Crystal record: Ca3CoVO6 (C2/c)

The starting structure is that of Ca3ZnMnO6 (R-3c), with Mn replaced by V, and Zn replaced by Co.

Method
VASP relaxed the atoms and the lattice in PBE+U, with PBE PAW potentials (O, Ca_pv, V_pv, Co), a 520 eV cutoff, Gaussian smearing of 0.05 eV, U = 3.25 eV on V d, U = 3.32 eV on Co d and 4×4×4 k-points along the computed cell's own vectors. r2SCAN was run once at that geometry, with no U, from the same starting spins. The spins are collinear and spin–orbit coupling is left out, so no moment has an orbital part. An atom's moment is the part within a sphere round it, so the atoms' moments needn't add up to the cell's. In a test, such moments on V to Ni lay typically 0.2 to 0.4 μB from measured ordered moments. In a test, a search of spin orders like the one below ended with antiparallel spins for three in four known antiferromagnets, and with parallel ones for seven in eight ferromagnets.

Computing times, on virtual CPUs of a shared server
Method | k-points | Work | Runs | Total CPU time
PBE+U (VASP) | 4×4×4 | 1 cell of 22 atoms, relaxed | 24 | 27 h
r2SCAN (VASP) | 4×4×4 | 1 cell of 22 atoms, fixed geometry | 1 | 6.7 h
A total includes any relaxation, mostly from another method's geometry, and further runs for band edges, spin states, other properties or references, whose cells and meshes can differ.

The PBE+U formation energy is against the pure elements, each relaxed by the same method but with no U on V or Co. It includes the fitted corrections of Wang et al. (2021) that the Materials Project uses: −0.687 eV for each O, −1.700 eV for each V and −1.638 eV for each Co. In a test on known compounds, such values lay typically 0.05 eV per atom from measured enthalpies, and over 0.18 in one case of ten. It doesn't show whether the crystal is stable against other compounds.

Structure
The crystal is monoclinic (C2/c). Its 22-atom cell in extended XYZ format, in Å:
22
Lattice="4.685 2.7049 3.6299 -4.6125 2.6998 3.5388 0.0319 -5.3445 3.5388" pbc="T T T"
O -0.886 -1.222 4.098
O 0.989 1.269 6.596
O 0.646 -1.446 6.537
O -1.508 0.226 6.43
O -3.977 -1.199 5.988
O 1.047 4.148 5.972
O -3.066 2.882 4.781
O -0.945 -4.101 4.722
O 4.08 1.246 4.706
O 1.611 -0.179 4.265
O -0.543 1.494 4.157
O 3.169 -2.835 5.913
Ca -1.262 2.706 6.226
Ca -2.947 0.214 4.411
Ca 1.709 2.502 4.485
Ca 1.365 -2.659 4.469
Ca 3.05 -0.167 6.284
Ca -1.606 -2.455 6.209
V 0.051 0.024 5.347
V 0.072 5.398 7.162
Co 0.124 -0.042 8.024
Co -0.022 0.09 2.67

Spin moments in μB, in the same order of atoms:
PBE+U: 0.05 0.05 0.06 0.01 0.01 0.06 0.05 0.06 0.01 0.01 0.06 0.05 0.01 0.01 0.01 0.01 0.01 0.01 0.97 0.97 2.68 2.68
r2SCAN: 0.07 0.07 0.08 0.02 0.02 0.08 0.07 0.08 0.02 0.02 0.08 0.07 0.01 0.01 0.01 0.01 0.01 0.01 0.92 0.92 2.62 2.62

Results
Property | Method and value
Net spin moment of the 22-atom cell | PBE+U gives 8.00 μB, r2SCAN gives 8.00 μB
Formation energy | PBE+U gives −2.772 eV/atom
Volume | PBE+U gives 12.14 Å³ per atom

In PBE+U the state given has parallel spins, and a gap at the computed k-points. Its spins started with sizes of 3 μB on V and 0.6 μB on Co. The crystal was first relaxed from a start with parallel spins, and two other patterns of signs were then tried at that geometry. The first state was taken further. The nearest other had antiparallel spins that don't cancel, with a net moment of 4.00 μB for this cell, and lay 65 meV per atom of Co or V above it. An order that wasn't tried may lie lower. While the symmetry was kept, the lowest of these states had partly filled d levels and no gap. So it was relaxed again with no symmetry, which lets the d orbitals fill otherwise. That lowered it by 80 meV per atom, and gave the structure and values here. The orders weren't compared again. Any distortions of under 0.02 Å were then averaged out. The crystal started in the space group R-3c and ended in C2/c. That change may belong to this one state at 0 K, and need not be seen in a sample.